Relaxed structures: K2SrCd2O4

In K2SrCd2O4, one K atom in 6 was replaced by Rb or Ba. All runs used one cell of 27 atoms, in which the atoms and the lattice relaxed.

K2SrCd2O4 (C2/m), relaxed in r2SCAN (our DFT code):
{"group": "C2/m", "cell": {"a": 12.585, "b": 3.729, "c": 8.999, "beta": 127.27}, "sites": [["Cd", "4i", 0.1265, 0.5, 0.3762], ["K", "4i", 0.1839, 0, 0.7932], ["O", "4i", 0.0657, 0.5, 0.8768], ["O", "4i", 0.2195, 0, 0.3295], ["Sr", "2a", 0, 0, 0]]}

K2SrCd2O4 (C2/m), relaxed in PBEsol (our DFT code):
{"group": "C2/m", "cell": {"a": 12.53, "b": 3.712, "c": 8.945, "beta": 127.45}, "sites": [["Cd", "4i", 0.1261, 0.5, 0.3757], ["K", "4i", 0.1832, 0, 0.7922], ["O", "4i", 0.0666, 0.5, 0.8784], ["O", "4i", 0.22, 0, 0.3287], ["Sr", "2a", 0, 0, 0]]}

K2SrCd2O4 (C2/m), relaxed in r2SCAN+SOC (our DFT code):
{"group": "C2/m", "cell": {"a": 12.585, "b": 3.728, "c": 8.994, "beta": 127.26}, "sites": [["Cd", "4i", 0.1264, 0.5, 0.3765], ["K", "4i", 0.184, 0, 0.7932], ["O", "4i", 0.0657, 0.5, 0.8766], ["O", "4i", 0.2194, 0, 0.3295], ["Sr", "2a", 0, 0, 0]]}

K2SrCd2O4 (C2/m), relaxed in LDA (SIESTA):
{"group": "C2/m", "cell": {"a": 12.27, "b": 3.654, "c": 8.783, "beta": 126.63}, "sites": [["Cd", "4i", 0.124, 0.5, 0.377], ["K", "4i", 0.1853, 0, 0.7939], ["O", "4i", 0.0694, 0.5, 0.8781], ["O", "4i", 0.2187, 0, 0.3273], ["Sr", "2a", 0, 0, 0]]}

Rb substituting for K in K2SrCd2O4 (C2/m), 1 in 6, relaxed in r2SCAN (our DFT code):
27
Lattice="-6.3404 -5.6149 0.0017 -6.3404 5.6149 0.0017 5.5285 0 -7.1694" pbc="T T T"
Sr -0.824 -1.872 -7.16
Sr -0.814 1.879 -7.163
Sr -0.814 5.608 -7.163
O -2.326 -3.746 -6.285
O -2.326 0.003 -6.285
O -2.319 3.743 -6.269
K -4.288 -1.872 -5.684
K 2.055 -0.001 -5.684
K -4.285 1.872 -5.683
O 0.149 -1.872 -4.806
O -6.18 -0.008 -4.801
O 0.16 1.88 -4.803
Cd -1.263 -3.755 -4.486
Cd -1.263 0.012 -4.486
Cd -1.274 3.743 -4.463
Cd -5.879 -3.745 -2.683
Cd -5.879 0.002 -2.683
Cd -5.854 3.743 -2.7
O -7.305 -1.872 -2.35
O -0.927 0.018 -2.379
O -7.267 1.854 -2.377
Rb -2.898 -1.872 -1.577
K -9.21 -0.005 -1.469
K -2.869 1.877 -1.471
O -4.866 -3.767 -0.853
O -4.866 0.024 -0.853
O -4.83 3.743 -0.88

Rb substituting for K in K2SrCd2O4 (C2/m), 1 in 6, relaxed in PBEsol (our DFT code):
27
Lattice="-6.3089 -5.5896 0.0086 -6.3089 5.5896 0.0086 5.5088 0 -7.1153" pbc="T T T"
Sr -0.812 -1.863 -7.1
Sr -0.802 1.869 -7.102
Sr -0.802 5.584 -7.102
O -2.31 -3.729 -6.242
O -2.31 0.003 -6.242
O -2.304 3.726 -6.228
K -4.257 -1.863 -5.623
K 2.055 0 -5.631
K -4.254 1.864 -5.623
O 0.165 -1.863 -4.771
O -6.133 -0.008 -4.76
O 0.176 1.871 -4.769
Cd -1.254 -3.737 -4.451
Cd -1.254 0.011 -4.451
Cd -1.265 3.726 -4.429
Cd -5.846 -3.728 -2.65
Cd -5.846 0.001 -2.65
Cd -5.822 3.726 -2.666
O -0.933 0.018 -2.351
O -7.278 -1.863 -2.318
O -7.242 1.845 -2.343
Rb -2.883 -1.863 -1.564
K -9.165 -0.006 -1.455
K -2.857 1.869 -1.464
O -4.803 3.726 -0.855
O -4.836 -3.748 -0.83
O -4.836 0.022 -0.83

Rb substituting for K in K2SrCd2O4 (C2/m), 1 in 6, relaxed in r2SCAN+SOC (our DFT code):
27
Lattice="-6.3397 -5.6143 0.0021 -6.3397 5.6143 0.0021 5.5283 0 -7.1681" pbc="T T T"
Sr -0.824 -1.871 -7.159
Sr -0.814 1.879 -7.161
Sr -0.814 5.607 -7.161
O -2.326 -3.746 -6.283
O -2.326 0.003 -6.283
O -2.319 3.743 -6.267
K -4.287 -1.871 -5.681
K 2.056 -0.001 -5.682
K -4.284 1.872 -5.68
O 0.149 -1.871 -4.805
O -6.179 -0.008 -4.799
O 0.161 1.88 -4.801
Cd -1.263 -3.755 -4.485
Cd -1.263 0.012 -4.485
Cd -1.274 3.743 -4.461
Cd -5.878 -3.745 -2.682
Cd -5.878 0.002 -2.682
Cd -5.853 3.743 -2.699
O -0.927 0.018 -2.379
O -7.266 1.853 -2.377
O -7.303 -1.871 -2.349
Rb -2.898 -1.871 -1.577
K -9.209 -0.005 -1.469
K -2.869 1.877 -1.471
O -4.865 -3.767 -0.852
O -4.865 0.024 -0.852
O -4.829 3.743 -0.88

Rb substituting for K in K2SrCd2O4 (C2/m), 1 in 6, relaxed in LDA (SIESTA):
27
Lattice="-6.181 -5.5034 -0.027 -6.181 5.5034 -0.027 5.3572 0 -7.0327" pbc="T T T"
Sr -0.836 -1.834 -7.052
Sr -0.827 1.842 -7.055
Sr -0.827 5.496 -7.055
O -2.334 -3.672 -6.208
O -2.334 0.003 -6.208
O -2.331 3.669 -6.192
K -4.215 -1.834 -5.619
K 1.967 0.001 -5.588
K -4.214 1.833 -5.615
O -6.041 -0.01 -4.77
O 0.129 -1.834 -4.746
O 0.14 1.844 -4.743
Cd -1.282 -3.68 -4.419
Cd -1.282 0.011 -4.419
Cd -1.295 3.669 -4.397
Cd -5.711 -3.668 -2.672
Cd -5.711 -0.001 -2.672
Cd -5.687 3.669 -2.687
O -7.098 1.815 -2.359
O -7.137 -1.834 -2.331
O -0.917 0.019 -2.332
Rb -2.82 -1.834 -1.561
K -8.975 -0.004 -1.485
K -2.794 1.838 -1.458
O -4.674 3.669 -0.877
O -4.71 -3.694 -0.85
O -4.71 0.025 -0.85

Ba substituting for K in K2SrCd2O4 (C2/m), 1 in 6, relaxed in r2SCAN (our DFT code):
27
Lattice="-6.294 -5.5691 -0.0196 -6.294 5.5691 -0.0196 5.4638 0 -7.2021" pbc="T T T"
Sr -0.878 -1.856 -7.195
Sr -7.065 0.034 -7.24
Sr -0.771 1.822 -7.221
O -2.373 3.713 -6.47
O -2.326 -3.721 -6.365
O -2.326 0.009 -6.365
K -4.274 -1.856 -5.721
K 2.03 0.05 -5.606
K -4.264 1.807 -5.625
O -6.217 -0.006 -4.876
O 0.077 1.863 -4.856
O 0.114 -1.856 -4.838
Cd -1.325 3.713 -4.561
Cd -1.317 -3.709 -4.499
Cd -1.317 -0.004 -4.499
Cd -5.759 3.713 -2.756
Cd -5.861 -3.695 -2.743
Cd -5.861 -0.018 -2.743
O -7.254 -1.856 -2.417
O -7.267 1.875 -2.367
O -0.973 -0.019 -2.348
Ba -2.84 -1.856 -1.475
K -9.138 -0.056 -1.536
K -2.844 1.912 -1.516
O -4.728 -3.642 -0.925
O -4.728 -0.071 -0.925
O -4.791 3.713 -0.888

Ba substituting for K in K2SrCd2O4 (C2/m), 1 in 6, relaxed in PBEsol (our DFT code):
27
Lattice="-6.259 -5.5433 -0.0129 -6.259 5.5433 -0.0129 5.4409 0 -7.146" pbc="T T T"
Sr -0.863 -1.848 -7.13
O -2.36 3.695 -6.431
O -2.308 -3.704 -6.317
O -2.308 0.008 -6.317
K -4.238 -1.848 -5.657
K 2.031 0.049 -5.55
K -4.228 1.799 -5.563
O 0.134 -1.848 -4.8
O -6.164 -0.007 -4.835
O 0.095 1.855 -4.822
Cd -1.303 -3.691 -4.462
Cd -1.303 -0.005 -4.462
Cd -1.309 3.695 -4.532
Cd -5.826 -3.673 -2.709
Cd -5.826 -0.023 -2.709
Cd -5.732 3.696 -2.716
O -7.229 -1.848 -2.386
O -0.983 -0.017 -2.317
O -7.242 1.865 -2.33
Ba -2.825 -1.848 -1.469
K -9.091 -0.054 -1.522
K -2.832 1.902 -1.509
O -4.694 -3.62 -0.905
O -4.694 -0.076 -0.905
O -4.761 3.696 -0.863
Sr -12.461 0.036 -0.027
Sr -6.202 1.812 -0.014

Ba substituting for K in K2SrCd2O4 (C2/m), 1 in 6, relaxed in r2SCAN+SOC (our DFT code):
27
Lattice="-6.2937 -5.5682 -0.0194 -6.2937 5.5682 -0.0194 5.4638 0 -7.2007" pbc="T T T"
Sr -0.877 -1.856 -7.193
O -2.373 3.712 -6.468
O -2.326 -3.721 -6.364
O -2.326 0.009 -6.364
K -4.274 -1.856 -5.72
K 2.031 0.05 -5.604
K -4.263 1.807 -5.623
O -6.217 -0.006 -4.875
O 0.077 1.862 -4.855
O 0.114 -1.856 -4.837
Cd -1.325 3.712 -4.56
Cd -1.317 -3.708 -4.498
Cd -1.317 -0.004 -4.498
Cd -5.758 3.712 -2.755
Cd -5.86 -3.694 -2.743
Cd -5.86 -0.018 -2.743
O -7.253 -1.856 -2.417
O -7.267 1.875 -2.366
O -0.974 -0.019 -2.347
Ba -2.839 -1.856 -1.476
K -9.137 -0.056 -1.536
K -2.843 1.912 -1.516
O -4.728 -3.642 -0.925
O -4.728 -0.071 -0.925
O -4.79 3.712 -0.888
Sr -12.528 0.035 -0.038
Sr -6.234 1.821 -0.018

Ba substituting for K in K2SrCd2O4 (C2/m), 1 in 6, relaxed in LDA (SIESTA):
27
Lattice="-6.1476 -5.4631 -0.0447 -6.1476 5.4631 -0.0447 5.3075 0 -7.0647" pbc="T T T"
Sr -6.928 0.031 -7.151
Sr -0.895 -1.821 -7.082
Sr -0.78 1.79 -7.106
O -2.375 3.642 -6.384
O -2.341 -3.655 -6.281
O -2.341 0.013 -6.281
K -4.21 -1.821 -5.643
K -4.199 1.78 -5.56
K 1.949 0.041 -5.516
O 0.094 -1.821 -4.776
O -6.082 -0.008 -4.836
O 0.065 1.829 -4.792
Cd -1.347 3.642 -4.484
Cd -1.333 -3.643 -4.432
Cd -1.333 0.001 -4.432
Cd -5.701 -3.624 -2.725
Cd -5.701 -0.018 -2.725
Cd -5.601 3.642 -2.74
O -7.103 -1.821 -2.389
O -0.949 -0.011 -2.304
O -7.096 1.832 -2.349
Ba -2.771 -1.821 -1.493
K -8.921 -0.05 -1.542
K -2.774 1.872 -1.498
O -4.601 -3.581 -0.908
O -4.601 -0.061 -0.908
O -4.645 3.642 -0.883
